Relaxed structures: MoVS3Se

In MoVS3Se, one V atom in 6 (next to 6 S) was replaced by W or Bi. All runs used one cell of 36 atoms, in which the atoms and the lattice relaxed.

MoVS3Se (P3m1), spin-polarized, relaxed in rVV10:
{"group": "P3m1", "cell": {"a": 3.25, "c": 24.835}, "sites": [["Mo", "1b", "1/3", "2/3", 0.3788], ["Mo", "1c", "2/3", "1/3", 0.1198], ["S", "1b", "1/3", "2/3", 0.0575], ["S", "1b", "1/3", "2/3", 0.5641], ["S", "1b", "1/3", "2/3", 0.6836], ["S", "1c", "2/3", "1/3", 0.3158], ["S", "1c", "2/3", "1/3", 0.4418], ["S", "1c", "2/3", "1/3", 0.9361], ["Se", "1b", "1/3", "2/3", 0.1897], ["Se", "1c", "2/3", "1/3", 0.8105], ["V", "1b", "1/3", "2/3", 0.8784], ["V", "1c", "2/3", "1/3", 0.6239]]}

MoVS3Se (P3m1), spin-polarized, relaxed in HSE06+D3(BJ):
{"group": "P3m1", "cell": {"a": 3.144, "c": 23.849}, "sites": [["Mo", "1b", "1/3", "2/3", 0.6222], ["Mo", "1c", "2/3", "1/3", 0.8795], ["S", "1b", "1/3", "2/3", 0.3146], ["S", "1b", "1/3", "2/3", 0.4372], ["S", "1b", "1/3", "2/3", 0.9435], ["S", "1c", "2/3", "1/3", 0.0621], ["S", "1c", "2/3", "1/3", 0.5576], ["S", "1c", "2/3", "1/3", 0.6867], ["Se", "1b", "1/3", "2/3", 0.8083], ["Se", "1c", "2/3", "1/3", 0.1906], ["V", "1b", "1/3", "2/3", 0.1219], ["V", "1c", "2/3", "1/3", 0.3759]]}

W substituting for V (next to 6 S) in MoVS3Se (P3m1), 1 in 6, spin-polarized, relaxed in rVV10:
{"group": "P31m", "cell": {"a": 5.63, "c": 24.844}, "sites": [["Mo", "1a", 0, 0, 0.8803], ["Mo", "2b", "1/3", "2/3", 0.8803], ["Mo", "3c", 0, 0.3333, 0.6214], ["S", "1a", 0, 0, 0.0639], ["S", "1a", 0, 0, 0.5583], ["S", "1a", 0, 0, 0.6844], ["S", "2b", "1/3", "2/3", 0.0638], ["S", "2b", "1/3", "2/3", 0.5584], ["S", "2b", "1/3", "2/3", 0.6844], ["S", "3c", 0, 0.3333, 0.9425], ["S", "3c", 0, 0.3383, 0.3155], ["S", "3c", 0, 0.3383, 0.4365], ["Se", "1a", 0, 0, 0.1895], ["Se", "2b", "1/3", "2/3", 0.1894], ["Se", "3c", 0, 0.3333, 0.8103], ["V", "2b", "1/3", "2/3", 0.3759], ["V", "3c", 0, 0.3333, 0.1215], ["W", "1a", 0, 0, 0.376]]}

W substituting for V (next to 6 S) in MoVS3Se (P3m1), 1 in 6, spin-polarized, relaxed in HSE06+D3(BJ) (doubtful):
{"group": "P31m", "cell": {"a": 5.448, "c": 23.824}, "sites": [["Mo", "1a", 0, 0, 0.8799], ["Mo", "2b", "1/3", "2/3", 0.8799], ["Mo", "3c", 0, 0.3333, 0.6224], ["S", "1a", 0, 0, 0.0617], ["S", "1a", 0, 0, 0.5577], ["S", "1a", 0, 0, 0.687], ["S", "2b", "1/3", "2/3", 0.0617], ["S", "2b", "1/3", "2/3", 0.5578], ["S", "2b", "1/3", "2/3", 0.687], ["S", "3c", 0, 0.3333, 0.9438], ["S", "3c", 0, 0.3374, 0.3133], ["S", "3c", 0, 0.3374, 0.4381], ["Se", "1a", 0, 0, 0.1903], ["Se", "2b", "1/3", "2/3", 0.1902], ["Se", "3c", 0, 0.3333, 0.8086], ["V", "2b", "1/3", "2/3", 0.3757], ["V", "3c", 0, 0.3333, 0.1214], ["W", "1a", 0, 0, 0.3757]]}

Bi substituting for V (next to 6 S) in MoVS3Se (P3m1), 1 in 6, spin-polarized, relaxed in rVV10:
{"group": "P31m", "cell": {"a": 5.738, "c": 24.809}, "sites": [["Bi", "1a", 0, 0, 0.377], ["Mo", "1a", 0, 0, 0.8801], ["Mo", "2b", "1/3", "2/3", 0.8801], ["Mo", "3c", 0, 0.3333, 0.6232], ["S", "1a", 0, 0, 0.0629], ["S", "1a", 0, 0, 0.5604], ["S", "1a", 0, 0, 0.6854], ["S", "2b", "1/3", "2/3", 0.0628], ["S", "2b", "1/3", "2/3", 0.561], ["S", "2b", "1/3", "2/3", 0.6855], ["S", "3c", 0, 0.3334, 0.9416], ["S", "3c", 0, 0.3934, 0.3125], ["S", "3c", 0, 0.3963, 0.4393], ["Se", "1a", 0, 0, 0.1877], ["Se", "2b", "1/3", "2/3", 0.187], ["Se", "3c", 0, 0.3333, 0.811], ["V", "2b", "1/3", "2/3", 0.3755], ["V", "3c", 0, 0.3331, 0.1199]]}

Bi substituting for V (next to 6 S) in MoVS3Se (P3m1), 1 in 6, spin-polarized, relaxed in HSE06+D3(BJ) (doubtful):
{"group": "P31m", "cell": {"a": 5.55, "c": 23.748}, "sites": [["Bi", "1a", 0, 0, 0.3767], ["Mo", "1a", 0, 0, 0.8797], ["Mo", "2b", "1/3", "2/3", 0.8797], ["Mo", "3c", 0, 0.3331, 0.6234], ["S", "1a", 0, 0, 0.0613], ["S", "1a", 0, 0, 0.5588], ["S", "1a", 0, 0, 0.6873], ["S", "2b", "1/3", "2/3", 0.0612], ["S", "2b", "1/3", "2/3", 0.5596], ["S", "2b", "1/3", "2/3", 0.6874], ["S", "3c", 0, 0.3334, 0.943], ["S", "3c", 0, 0.3837, 0.3106], ["S", "3c", 0, 0.3865, 0.4408], ["Se", "1a", 0, 0, 0.1896], ["Se", "2b", "1/3", "2/3", 0.1886], ["Se", "3c", 0, 0.3333, 0.8091], ["V", "2b", "1/3", "2/3", 0.3753], ["V", "3c", 0, 0.3332, 0.1206]]}
